Relaxed structures: Sr2ZrO4

Biaxial strain was applied to Sr2ZrO4 in the (001) plane. Positive strain is tensile. The atoms and the rest of the lattice relaxed, so that the only stress is the imposed one.

Sr2ZrO4 (I4/mmm), unstable to distortion according to a learned potential, relaxed in RPBE (VASP):
{"group": "I4/mmm", "cell": {"a": 4.189, "c": 12.952}, "sites": [["O", "4c", 0, 0.5, 0], ["O", "4e", 0, 0, 0.1646], ["Sr", "4e", 0, 0, 0.3524], ["Zr", "2a", 0, 0, 0]]}

Sr2ZrO4 (I4/mmm), unstable to distortion according to a learned potential, relaxed in revTPSS (VASP):
{"group": "I4/mmm", "cell": {"a": 4.135, "c": 12.79}, "sites": [["O", "4c", 0, 0.5, 0], ["O", "4e", 0, 0, 0.1653], ["Sr", "4e", 0, 0, 0.3534], ["Zr", "2a", 0, 0, 0]]}

Sr2ZrO4 (I4/mmm), +0.8% biaxial strain in the (001) plane, relaxed in r2SCAN (VASP):
{"group": "I4/mmm", "cell": {"a": 4.156, "c": 12.72}, "sites": [["O", "4c", 0, 0.5, 0], ["O", "4e", 0, 0, 0.1652], ["Sr", "4e", 0, 0, 0.3535], ["Zr", "2a", 0, 0, 0]]}

Sr2ZrO4 (I4/mmm), +0.8% biaxial strain in the (001) plane, relaxed in PBE (GPAW):
{"group": "I4/mmm", "cell": {"a": 4.175, "c": 12.766}, "sites": [["O", "4c", 0, 0.5, 0], ["O", "4e", 0, 0, 0.165], ["Sr", "4e", 0, 0, 0.3532], ["Zr", "2a", 0, 0, 0]]}

Sr2ZrO4 (I4/mmm), +0.8% biaxial strain in the (001) plane, relaxed in RPBE (VASP):
{"group": "I4/mmm", "cell": {"a": 4.223, "c": 12.886}, "sites": [["O", "4c", 0, 0.5, 0], ["O", "4e", 0, 0, 0.1648], ["Sr", "4e", 0, 0, 0.353], ["Zr", "2a", 0, 0, 0]]}

Sr2ZrO4 (I4/mmm), +0.8% biaxial strain in the (001) plane, relaxed in revTPSS (VASP):
{"group": "I4/mmm", "cell": {"a": 4.168, "c": 12.729}, "sites": [["O", "4c", 0, 0.5, 0], ["O", "4e", 0, 0, 0.1655], ["Sr", "4e", 0, 0, 0.354], ["Zr", "2a", 0, 0, 0]]}

Sr2ZrO4 (I4/mmm), +1.6% biaxial strain in the (001) plane, relaxed in r2SCAN (VASP):
{"group": "I4/mmm", "cell": {"a": 4.189, "c": 12.659}, "sites": [["O", "4c", 0, 0.5, 0], ["O", "4e", 0, 0, 0.1654], ["Sr", "4e", 0, 0, 0.3541], ["Zr", "2a", 0, 0, 0]]}

Sr2ZrO4 (I4/mmm), +1.6% biaxial strain in the (001) plane, relaxed in PBE (GPAW):
{"group": "I4/mmm", "cell": {"a": 4.208, "c": 12.704}, "sites": [["O", "4c", 0, 0.5, 0], ["O", "4e", 0, 0, 0.1652], ["Sr", "4e", 0, 0, 0.3538], ["Zr", "2a", 0, 0, 0]]}

Sr2ZrO4 (I4/mmm), +1.6% biaxial strain in the (001) plane, relaxed in RPBE (VASP):
{"group": "I4/mmm", "cell": {"a": 4.256, "c": 12.822}, "sites": [["O", "4c", 0, 0.5, 0], ["O", "4e", 0, 0, 0.165], ["Sr", "4e", 0, 0, 0.3536], ["Zr", "2a", 0, 0, 0]]}

Sr2ZrO4 (I4/mmm), +1.6% biaxial strain in the (001) plane, relaxed in revTPSS (VASP):
{"group": "I4/mmm", "cell": {"a": 4.202, "c": 12.67}, "sites": [["O", "4c", 0, 0.5, 0], ["O", "4e", 0, 0, 0.1657], ["Sr", "4e", 0, 0, 0.3546], ["Zr", "2a", 0, 0, 0]]}

Sr2ZrO4 (I4/mmm), +2.4% biaxial strain in the (001) plane, relaxed in r2SCAN (VASP):
{"group": "I4/mmm", "cell": {"a": 4.222, "c": 12.6}, "sites": [["O", "4c", 0, 0.5, 0], ["O", "4e", 0, 0, 0.1656], ["Sr", "4e", 0, 0, 0.3547], ["Zr", "2a", 0, 0, 0]]}

Sr2ZrO4 (I4/mmm), +2.4% biaxial strain in the (001) plane, relaxed in PBE (GPAW):
{"group": "I4/mmm", "cell": {"a": 4.241, "c": 12.645}, "sites": [["O", "4c", 0, 0.5, 0], ["O", "4e", 0, 0, 0.1654], ["Sr", "4e", 0, 0, 0.3544], ["Zr", "2a", 0, 0, 0]]}

Sr2ZrO4 (I4/mmm), +2.4% biaxial strain in the (001) plane, relaxed in RPBE (VASP):
{"group": "I4/mmm", "cell": {"a": 4.29, "c": 12.76}, "sites": [["O", "4c", 0, 0.5, 0], ["O", "4e", 0, 0, 0.1652], ["Sr", "4e", 0, 0, 0.3541], ["Zr", "2a", 0, 0, 0]]}

Sr2ZrO4 (I4/mmm), +2.4% biaxial strain in the (001) plane, relaxed in revTPSS (VASP):
{"group": "I4/mmm", "cell": {"a": 4.235, "c": 12.612}, "sites": [["O", "4c", 0, 0.5, 0], ["O", "4e", 0, 0, 0.1659], ["Sr", "4e", 0, 0, 0.3552], ["Zr", "2a", 0, 0, 0]]}

Sr2ZrO4 (I4/mmm), +2.4% biaxial strain in the (001) plane, other dimensions held, relaxed in r2SCAN (VASP):
{"group": "I4/mmm", "cell": {"a": 4.222, "c": 12.782}, "sites": [["O", "4c", 0, 0.5, 0], ["O", "4e", 0, 0, 0.1646], ["Sr", "4e", 0, 0, 0.3539], ["Zr", "2a", 0, 0, 0]]}

Sr2ZrO4 (I4/mmm), +2.4% biaxial strain in the (001) plane, other dimensions held, relaxed in PBE (GPAW):
{"group": "I4/mmm", "cell": {"a": 4.241, "c": 12.831}, "sites": [["O", "4c", 0, 0.5, 0], ["O", "4e", 0, 0, 0.1643], ["Sr", "4e", 0, 0, 0.3535], ["Zr", "2a", 0, 0, 0]]}

Sr2ZrO4 (I4/mmm), +2.4% biaxial strain in the (001) plane, other dimensions held, relaxed in RPBE (VASP):
{"group": "I4/mmm", "cell": {"a": 4.29, "c": 12.952}, "sites": [["O", "4c", 0, 0.5, 0], ["O", "4e", 0, 0, 0.1641], ["Sr", "4e", 0, 0, 0.3534], ["Zr", "2a", 0, 0, 0]]}

Sr2ZrO4 (I4/mmm), +2.4% biaxial strain in the (001) plane, other dimensions held, relaxed in revTPSS (VASP):
{"group": "I4/mmm", "cell": {"a": 4.235, "c": 12.79}, "sites": [["O", "4c", 0, 0.5, 0], ["O", "4e", 0, 0, 0.1648], ["Sr", "4e", 0, 0, 0.3544], ["Zr", "2a", 0, 0, 0]]}
